Relaxed structures: YMn4Al8

The amount of Fe in YMn4Al8 was varied, by putting it in place of one Mn atom in cells of 26 and 13 atoms. In each cell the atoms and the lattice relaxed.

YMn4Al8 (I4/mmm), relaxed in HSE06 (doubtful: the cells may be in different spin or electronic states, so their differences needn't come from the stated change):
{"group": "I4/mmm", "cell": {"a": 8.755, "c": 4.844}, "sites": [["Al", "8i", 0, 0.3426, 0], ["Al", "8j", 0, 0.217, 0.5], ["Mn", "8f", 0.25, 0.25, 0.25], ["Y", "2a", 0, 0, 0]]}

Fe substituting for Mn in YMn4Al8 (I4/mmm), 12.5% Fe, spin-polarized, relaxed in r2SCAN (doubtful: the cells may be in different spin or electronic states, so their differences needn't come from the stated change):
26
Lattice="-4.4106 4.401 -2.5846 -4.4158 -4.4098 -2.5915 -4.4019 4.4082 7.7513" pbc="T T T"
Al -4.407 -1.408 -2.57
Al -6.838 0.005 -2.625
Al -8.814 1.981 -2.624
Mn -6.624 -2.201 -1.312
Fe -2.208 -2.205 -1.296
Mn -6.613 2.205 -1.327
Mn -2.205 2.2 -1.292
Al -5.808 0.002 -0.017
Al -3.003 -0.008 -0.036
Y 0 0 0
Al -4.411 2.414 -0.009
Al -8.815 3 -0.006
Al -6.402 4.401 -0.012
Mn -6.614 2.2 1.288
Al -6.826 -0.002 2.588
Al -4.413 1.399 2.582
Al -8.818 1.985 2.584
Al -10.225 4.408 2.612
Al -7.42 4.397 2.592
Y -4.406 4.405 2.583
Mn -6.616 2.194 3.903
Mn -2.201 2.204 3.876
Mn -6.604 6.6 3.888
Al -8.821 5.807 5.145
Al -4.414 2.418 5.199
Al -6.39 4.394 5.2

Fe substituting for Mn in YMn4Al8 (I4/mmm), 12.5% Fe, spin-polarized, relaxed in HSE06 (doubtful):
26
Lattice="-4.4661 4.4691 -2.6882 -4.4828 -4.4884 -2.6933 -4.4626 4.4742 8.067" pbc="T T T"
Al -4.461 -1.415 -2.657
Al -6.944 0.008 -2.73
Al -8.938 1.992 -2.74
Mn -6.715 2.236 -1.4
Fe -2.241 -2.244 -1.347
Mn -2.233 2.235 -1.344
Al -3.072 -0.036 -0.061
Al -5.878 -0.004 -0.024
Y 0 0 0
Al -4.488 2.452 -0.032
Al -8.931 3.064 -0.027
Al -6.48 4.461 -0.018
Mn -11.13 2.212 1.349
Mn -6.706 2.227 1.343
Mn -2.281 2.243 1.337
Al -6.932 -0.006 2.703
Al -4.48 1.391 2.712
Al -8.923 2.002 2.717
Al -10.34 4.491 2.747
Al -7.533 4.459 2.71
Y -4.464 4.472 2.689
Mn -2.231 2.237 4.033
Mn -6.696 2.219 4.085
Al -8.95 5.87 5.343
Al -4.474 2.463 5.426
Al -6.468 4.447 5.415

Fe substituting for Mn in YMn4Al8 (I4/mmm), 25% Fe, spin-polarized, relaxed in r2SCAN (doubtful: the cells may be in different spin or electronic states, so their differences needn't come from the stated change):
{"group": "C2/m", "cell": {"a": 5.137, "b": 12.432, "c": 6.729, "beta": 112.14}, "sites": [["Al", "8j", 0.1079, 0.388, 0.2263], ["Al", "8j", 0.1741, 0.1696, 0.3416], ["Fe", "2d", 0, 0.5, 0.5], ["Mn", "2c", 0, 0, 0.5], ["Mn", "4e", 0.25, 0.25, 0], ["Y", "2a", 0, 0, 0]]}

Fe substituting for Mn in YMn4Al8 (I4/mmm), 25% Fe, spin-polarized, relaxed in PBEsol (doubtful: the cells may be in different spin or electronic states, so their differences needn't come from the stated change):
{"group": "C2/m", "cell": {"a": 5.083, "b": 12.254, "c": 6.632, "beta": 112.15}, "sites": [["Al", "8j", 0.1095, 0.3888, 0.2247], ["Al", "8j", 0.1689, 0.1679, 0.3384], ["Fe", "2d", 0, 0.5, 0.5], ["Mn", "2c", 0, 0, 0.5], ["Mn", "4e", 0.25, 0.25, 0], ["Y", "2a", 0, 0, 0]]}

Fe substituting for Mn in YMn4Al8 (I4/mmm), 25% Fe, spin-polarized, relaxed in HSE06 (doubtful):
{"group": "C2/m", "cell": {"a": 5.325, "b": 12.604, "c": 6.881, "beta": 112.57}, "sites": [["Al", "8j", 0.1101, 0.3887, 0.2288], ["Al", "8j", 0.1778, 0.1695, 0.3455], ["Fe", "2d", 0, 0.5, 0.5], ["Mn", "2c", 0, 0, 0.5], ["Mn", "4e", 0.25, 0.25, 0], ["Y", "2a", 0, 0, 0]]}
